Relaxed structures: GaCl3

Hydrostatic pressure was applied to GaCl3. The atoms and the lattice relaxed at each pressure.

GaCl3 (P-1), relaxed in r2SCAN+D3(BJ) (VASP):
{"group": "P-1", "cell": {"a": 6.761, "b": 6.841, "c": 6.846, "alpha": 61.17, "beta": 60.58, "gamma": 60.66}, "sites": [["Cl", "2i", 0.1946, 0.181, 0.4331], ["Cl", "2i", 0.2408, 0.998, 0.0019], ["Cl", "2i", 0.3212, 0.5498, 0.8026], ["Ga", "2i", 0.1595, 0.9122, 0.768]]}

GaCl3 (P-1), relaxed in rev-vdW-DF2 (VASP):
{"group": "P-1", "cell": {"a": 6.813, "b": 6.823, "c": 6.857, "alpha": 60.76, "beta": 60.4, "gamma": 60.34}, "sites": [["Cl", "2i", 0.1931, 0.1923, 0.4278], ["Cl", "2i", 0.2409, 0.9972, 0.0034], ["Cl", "2i", 0.3245, 0.5486, 0.7961], ["Ga", "2i", 0.1612, 0.9153, 0.7638]]}

GaCl3 (P-1), relaxed in vdW-DF3-opt2 (Quantum ESPRESSO):
{"group": "P-1", "cell": {"a": 6.766, "b": 6.81, "c": 6.831, "alpha": 60.63, "beta": 60.38, "gamma": 60.32}, "sites": [["Cl", "2i", 0.1923, 0.193, 0.4249], ["Cl", "2i", 0.2426, 0.9989, 0.0013], ["Cl", "2i", 0.3273, 0.5463, 0.7967], ["Ga", "2i", 0.1615, 0.9145, 0.7631]]}

GaCl3 (P-1), relaxed in LDA (GPAW):
{"group": "P-1", "cell": {"a": 6.466, "b": 6.625, "c": 6.693, "alpha": 60.61, "beta": 61.31, "gamma": 60.85}, "sites": [["Cl", "2i", 0.2075, 0.4104, 0.1843], ["Cl", "2i", 0.2485, 0.005, 0.9973], ["Cl", "2i", 0.3271, 0.8056, 0.5347], ["Ga", "2i", 0.1671, 0.7645, 0.9075]]}

GaCl3 (P-1), relaxed in r2SCAN+rVV10 (VASP):
{"group": "P-1", "cell": {"a": 6.696, "b": 6.812, "c": 6.82, "alpha": 61.25, "beta": 60.68, "gamma": 60.6}, "sites": [["Cl", "2i", 0.1939, 0.4312, 0.1815], ["Cl", "2i", 0.243, 0.0003, 0.9993], ["Cl", "2i", 0.3241, 0.8025, 0.5474], ["Ga", "2i", 0.1604, 0.7672, 0.9111]]}

GaCl3 (P-1), relaxed in HSE06+D3 (VASP):
{"group": "P-1", "cell": {"a": 6.974, "b": 6.975, "c": 7.052, "alpha": 118.94, "beta": 91.45, "gamma": 118.99}, "sites": [["Cl", "2i", 0.1861, 0.3668, 0.5531], ["Cl", "2i", 0.2306, 0.2308, 0.9999], ["Cl", "2i", 0.3214, 0.8793, 0.2001], ["Ga", "2i", 0.157, 0.073, 0.2296]]}

GaCl3 (P-1), at 2 GPa, relaxed in r2SCAN+D3(BJ) (VASP):
{"group": "P-1", "cell": {"a": 6.162, "b": 6.181, "c": 6.67, "alpha": 62.5, "beta": 62.78, "gamma": 61.0}, "sites": [["Cl", "2i", 0.0851, 0.7656, 0.23], ["Cl", "2i", 0.2533, 0.5643, 0.7426], ["Cl", "2i", 0.3918, 0.0929, 0.2654], ["Ga", "2i", 0.2544, 0.8598, 0.8157]]}

GaCl3 (P-1), at 2 GPa, relaxed in r2SCAN+rVV10 (VASP):
{"group": "P-1", "cell": {"a": 6.138, "b": 6.154, "c": 6.656, "alpha": 62.51, "beta": 62.87, "gamma": 61.02}, "sites": [["Cl", "2i", 0.0855, 0.7657, 0.231], ["Cl", "2i", 0.254, 0.5607, 0.7433], ["Cl", "2i", 0.3899, 0.0934, 0.266], ["Ga", "2i", 0.2553, 0.8575, 0.8167]]}

GaCl3 (P-1), at 2 GPa, relaxed in HSE06+D3 (VASP):
{"group": "P-1", "cell": {"a": 6.253, "b": 6.268, "c": 6.747, "alpha": 63.16, "beta": 62.86, "gamma": 61.34}, "sites": [["Cl", "2i", 0.0762, 0.7724, 0.2284], ["Cl", "2i", 0.25, 0.575, 0.7385], ["Cl", "2i", 0.3987, 0.0976, 0.2581], ["Ga", "2i", 0.2531, 0.8567, 0.8235]]}

GaCl3 (started in P-1), at 8 GPa, relaxed in r2SCAN+D3(BJ) (VASP):
{"group": "C2/c", "cell": {"a": 10.355, "b": 5.838, "c": 6.3, "beta": 124.07}, "sites": [["Cl", "4e", 0, 0.4685, 0.75], ["Cl", "8f", 0.1715, 0.0804, 0.2205], ["Ga", "4e", 0, 0.1095, 0.75]]}

GaCl3 (started in P-1), at 8 GPa, relaxed in rev-vdW-DF2 (VASP):
{"group": "C2/c", "cell": {"a": 10.34, "b": 5.818, "c": 6.324, "beta": 124.17}, "sites": [["Cl", "4e", 0, 0.4738, 0.25], ["Cl", "8f", 0.1735, 0.0808, 0.7219], ["Ga", "4e", 0, 0.1111, 0.25]]}

GaCl3 (started in P-1), at 8 GPa, relaxed in vdW-DF3-opt2 (Quantum ESPRESSO):
{"group": "C2/c", "cell": {"a": 10.316, "b": 5.809, "c": 6.324, "beta": 124.16}, "sites": [["Cl", "4e", 0, 0.4751, 0.25], ["Cl", "8f", 0.1741, 0.081, 0.7223], ["Ga", "4e", 0, 0.1114, 0.25]]}

GaCl3 (started in P-1), at 8 GPa, relaxed in LDA (GPAW):
{"group": "C2/c", "cell": {"a": 10.271, "b": 5.681, "c": 6.221, "beta": 124.7}, "sites": [["Cl", "4e", 0, 0.4872, 0.25], ["Cl", "8f", 0.1763, 0.077, 0.7179], ["Ga", "4e", 0, 0.1134, 0.25]]}

GaCl3 (started in P-1), at 8 GPa, relaxed in r2SCAN+rVV10 (VASP):
{"group": "C2/c", "cell": {"a": 10.332, "b": 5.832, "c": 6.3, "beta": 124.09}, "sites": [["Cl", "4e", 0, 0.4695, 0.25], ["Cl", "8f", 0.172, 0.0809, 0.721], ["Ga", "4e", 0, 0.1096, 0.25]]}

GaCl3 (started in P-1), at 8 GPa, relaxed in HSE06+D3 (VASP):
{"group": "C2/c", "cell": {"a": 10.382, "b": 5.877, "c": 6.319, "beta": 123.93}, "sites": [["Cl", "4e", 0, 0.4637, 0.25], ["Cl", "8f", 0.1703, 0.0806, 0.7207], ["Ga", "4e", 0, 0.1077, 0.25]]}
